Relaxed structures: LiAgMn2O4

In LiAgMn2O4, the spins of the Mn atoms were started parallel, alternating in sign from one plane of Mn to the next, or absent. Indices refer to the conventional cell of the ordered crystal (P2/m). The atoms, the lattice and the sizes of the moments relaxed in each state.

LiAgMn2O4 (P2/m), spins ferromagnetic, relaxed in PBE (VASP):
{"group": "P2/m", "cell": {"a": 5.561, "b": 2.858, "c": 6.14, "beta": 113.69}, "sites": [["Ag", "1a", 0, 0, 0], ["Li", "1f", 0, 0.5, 0.5], ["Mn", "1e", 0.5, 0.5, 0], ["Mn", "1g", 0.5, 0, 0.5], ["O", "2m", 0.3166, 0, 0.7888], ["O", "2n", 0.2578, 0.5, 0.3478]]}

LiAgMn2O4 (P2/m), spins alternating (001) planes, relaxed in PBE (VASP):
{"group": "P2/m", "cell": {"a": 5.546, "b": 2.845, "c": 6.158, "beta": 114.32}, "sites": [["Ag", "1a", 0, 0, 0], ["Li", "1f", 0, 0.5, 0.5], ["Mn", "1e", 0.5, 0.5, 0], ["Mn", "1g", 0.5, 0, 0.5], ["O", "2m", 0.3244, 0, 0.7827], ["O", "2n", 0.255, 0.5, 0.3487]]}

LiAgMn2O4 (P2/m), spins alternating (100) planes, relaxed in PBE (VASP):
{"group": "P2/m", "cell": {"a": 6.21, "b": 2.851, "c": 10.224, "beta": 98.49}, "sites": [["Ag", "2m", 0.2499, 0, 0.25], ["Li", "2n", 0.2502, 0.5, 0.75], ["Mn", "1b", 0, 0.5, 0], ["Mn", "1c", 0, 0, 0.5], ["Mn", "1d", 0.5, 0, 0], ["Mn", "1h", 0.5, 0.5, 0.5], ["O", "2m", 0.1226, 0, 0.9088], ["O", "2m", 0.3775, 0, 0.5912], ["O", "2n", 0.0292, 0.5, 0.3773], ["O", "2n", 0.4709, 0.5, 0.1227]]}

LiAgMn2O4 (P2/m), no spin, relaxed in PBE (VASP):
{"group": "P2/m", "cell": {"a": 5.545, "b": 2.702, "c": 6.368, "beta": 113.93}, "sites": [["Ag", "1a", 0, 0, 0], ["Li", "1f", 0, 0.5, 0.5], ["Mn", "1e", 0.5, 0.5, 0], ["Mn", "1g", 0.5, 0, 0.5], ["O", "2m", 0.4451, 0, 0.7849], ["O", "2n", 0.2435, 0.5, 0.3785]]}
